Relaxed structures: ScPdNi4

In ScPdNi4, one Sc atom in 4 was replaced by Y or Zr. All runs used one cell of 24 atoms, in which the atoms and the lattice relaxed.

ScPdNi4 (F-43m), relaxed in HSE06 (our DFT code):
{"group": "F-43m", "cell": {"a": 6.716}, "sites": [["Ni", "16e", 0.1242, 0.1242, 0.3758], ["Pd", "4d", 0.25, 0.25, 0.75], ["Sc", "4a", 0, 0, 0]]}

Y substituting for Sc in ScPdNi4 (F-43m), 1 in 4, relaxed in r2SCAN (our DFT code):
{"group": "P-43m", "cell": {"a": 6.746}, "sites": [["Ni", "4e", 0.3759, 0.3759, 0.3759], ["Ni", "12i", 0.1264, 0.1264, 0.3792], ["Pd", "4e", 0.2535, 0.2535, 0.7465], ["Sc", "3c", 0, 0.5, 0.5], ["Y", "1a", 0, 0, 0]]}

Y substituting for Sc in ScPdNi4 (F-43m), 1 in 4, relaxed in PBEsol (our DFT code):
{"group": "P-43m", "cell": {"a": 6.714}, "sites": [["Ni", "4e", 0.3758, 0.3758, 0.3758], ["Ni", "12i", 0.1264, 0.1264, 0.3789], ["Pd", "4e", 0.2534, 0.2534, 0.7466], ["Sc", "3c", 0, 0.5, 0.5], ["Y", "1a", 0, 0, 0]]}

Y substituting for Sc in ScPdNi4 (F-43m), 1 in 4, relaxed in optPBE-vdW (VASP):
{"group": "P-43m", "cell": {"a": 6.836}, "sites": [["Ni", "4e", 0.3757, 0.3757, 0.3757], ["Ni", "12i", 0.1266, 0.1266, 0.379], ["Pd", "4e", 0.2535, 0.2535, 0.7465], ["Sc", "3c", 0, 0.5, 0.5], ["Y", "1a", 0, 0, 0]]}

Y substituting for Sc in ScPdNi4 (F-43m), 1 in 4, relaxed in HSE06 (our DFT code):
{"group": "P-43m", "cell": {"a": 6.756}, "sites": [["Ni", "4e", 0.3763, 0.3763, 0.3763], ["Ni", "12i", 0.1259, 0.1259, 0.3791], ["Pd", "4e", 0.2535, 0.2535, 0.7465], ["Sc", "3c", 0, 0.5, 0.5], ["Y", "1a", 0, 0, 0]]}

Zr substituting for Sc in ScPdNi4 (F-43m), 1 in 4, relaxed in r2SCAN (our DFT code):
{"group": "P-43m", "cell": {"a": 6.711}, "sites": [["Ni", "4e", 0.3757, 0.3757, 0.3757], ["Ni", "12i", 0.1243, 0.1243, 0.3753], ["Pd", "4e", 0.2504, 0.2504, 0.7496], ["Sc", "3c", 0, 0.5, 0.5], ["Zr", "1a", 0, 0, 0]]}

Zr substituting for Sc in ScPdNi4 (F-43m), 1 in 4, relaxed in PBEsol (our DFT code):
{"group": "P-43m", "cell": {"a": 6.681}, "sites": [["Ni", "4e", 0.3756, 0.3756, 0.3756], ["Ni", "12i", 0.1244, 0.1244, 0.3752], ["Pd", "4e", 0.2502, 0.2502, 0.7498], ["Sc", "3c", 0, 0.5, 0.5], ["Zr", "1a", 0, 0, 0]]}

Zr substituting for Sc in ScPdNi4 (F-43m), 1 in 4, relaxed in optPBE-vdW (VASP):
{"group": "P-43m", "cell": {"a": 6.8}, "sites": [["Ni", "4e", 0.3755, 0.3755, 0.3755], ["Ni", "12i", 0.1245, 0.1245, 0.375], ["Pd", "4e", 0.2503, 0.2503, 0.7497], ["Sc", "3c", 0, 0.5, 0.5], ["Zr", "1a", 0, 0, 0]]}

Zr substituting for Sc in ScPdNi4 (F-43m), 1 in 4, relaxed in HSE06 (our DFT code):
{"group": "P-43m", "cell": {"a": 6.718}, "sites": [["Ni", "4e", 0.3759, 0.3759, 0.3759], ["Ni", "12i", 0.124, 0.124, 0.3753], ["Pd", "4e", 0.25, 0.25, 0.75], ["Sc", "3c", 0, 0.5, 0.5], ["Zr", "1a", 0, 0, 0]]}
